Crystal record: Sn4PbCdSe6 (C2)

Sn4PbCdSe6 was modelled from Pb5HgSe6 (C2/m) by replacing Hg by Cd, then replacing 80% of the Pb by Sn in an ordered pattern.

Method
HSE06: hybrid DFT (VASP), gave the structure
r2SCAN: meta-GGA DFT (VASP), relaxed for itself
PET-OMat-S: machine-learned potential, relaxed for itself

Computing times, on virtual CPUs of a shared Intel Xeon server
Method | k-points | One run
HSE06 (VASP) | 2×2×2 | 4.8 min on 8 CPUs
r2SCAN (VASP) | 5×5×4 | 4 min on 6 CPUs
LMBJ (VASP) | 5×5×4 | 7.8 min on 2 CPUs
PET-OMat-S | n/a | under 1 s on 1 CPU
One run is the wall time to compute the 12-atom cell from scratch, at fixed geometry with those k-points, plus any analysis of its bands, orbitals and charges, which differs between methods. Semilocal runs correct the energies, forces and stresses of HSE06 (VASP) for a coarse k-mesh, and a single run's time leaves them out.

Spin-orbit coupling is left out of the properties listed below, though the crystal holds Pb. The HSE06 k-mesh is coarse, which can put its gap about 0.05 eV off.

Structure
{"space_group": "C2 (No. 5)", "abc_angstrom": [7.337, 12.773, 7.374], "angles": [90, 109.76, 90], "sites": [["Se", "4c", 0.2428, 0.493, 0.2506], ["Se", "4c", 0.2355, 0.3366, 0.7351], ["Se", "4c", 0.2548, 0.1548, 0.2595], ["Cd", "2b", 0, 0.5056, 0.5], ["Sn", "2a", 0, 0.0054, 0], ["Sn", "2a", 0, 0.3415, 0], ["Pb", "2a", 0, 0.6695, 0], ["Sn", "2b", 0, 0.1745, 0.5], ["Sn", "2b", 0, 0.8347, 0.5]]}

Stability
At 0 K, PET-OMat-S finds a vibration that is very soft or unstable.

Properties
Band gap (eV): HSE06 gives 0.47, r2SCAN gives 0.31
Formation energy (eV/atom): HSE06 gives −0.459, r2SCAN gives −0.486, PET-OMat-S gives −0.461
Volume per atom (Å³): HSE06 gives 27.10, r2SCAN gives 27.16, PET-OMat-S gives 27.68
Harmonic-mean hole mass (m_e): r2SCAN gives 0.19

In HSE06 the conduction edge is mainly Sn p and Se s. PBEsol in the program GPAW disagrees on the band gap, giving 0.00 eV.